Monoclinic TaPtS2Se2 from first principles

The starting structure is that of PtSe2 (P-3m1), with half of the Se replaced by S and half of the Pt replaced by Ta in one ordered arrangement.

Method
rev-vdW-DF2: plane-wave DFT (VASP), gave the structure
HSE06+D3(BJ): hybrid DFT (VASP), at the rev-vdW-DF2 geometry

Computing times, on virtual CPUs of a shared Intel Xeon server
Method | k-points | One run
rev-vdW-DF2 (VASP) | 6×11×6 | not given
r2SCAN+D3(BJ) (GPAW) | 6×11×6 | 3.8 min on 4 CPUs
OFR2 (VASP) | 6×11×6 | not given
HSE06+D3(BJ) (VASP) | 6×10×6 | not given
RPA@r2SCAN (VASP) | n/a | not given
One run is the wall time to compute the 6-atom cell from scratch, at fixed geometry with those k-points, plus any analysis of its bands, orbitals and charges, which differs between methods. HSE06+D3(BJ) (VASP) takes its exact exchange from every second k-point along each axis. The RPA's time for a cell covers about twenty starts of its program, on the primitive cell and several k-meshes, which count as one run.

The formation energy's elemental references include the S8 molecule. HSE06+D3(BJ) tends to make a metal's bands too wide and its moments too large, so a GGA is often nearer to measurement. The density of states is a broadened average over interpolated bands, and can be 20% or more from the value at the Fermi level itself.

Structure
The crystal is monoclinic (Pm). Its primitive cell in fractional coordinates:
a, b, c = 5.945, 3.521, 5.921 Å; α, β, γ = 90°, 90.44°, 90°
S 0.2062 0.5 0.8407
S 0.2911 0 0.3542
Se 0.7617 0 0.6598
Se 0.718 0.5 0.1619
Ta 0.0222 0.5 0.4504
Pt 0.0009 0 0.033

Properties
Property | rev-vdW-DF2 | HSE06+D3(BJ)
Formation energy (eV/atom) | −0.623 | n/a
Volume per atom (Å³) | 20.66 | n/a
Density of states at E_F (states/eV per atom) | 0.52 | 0.38

It has no band gap in rev-vdW-DF2. It has none in HSE06+D3(BJ) either.

Stability
The RPA's numerical error is about 5 meV per atom in a crystal with a clear gap and 15 in one without, or at times three times that, so it doesn't resolve smaller differences. In RPA@r2SCAN (VASP), at the rev-vdW-DF2 geometry and so with some strain energy, this crystal's formation energy from the elements is −0.641 eV/atom.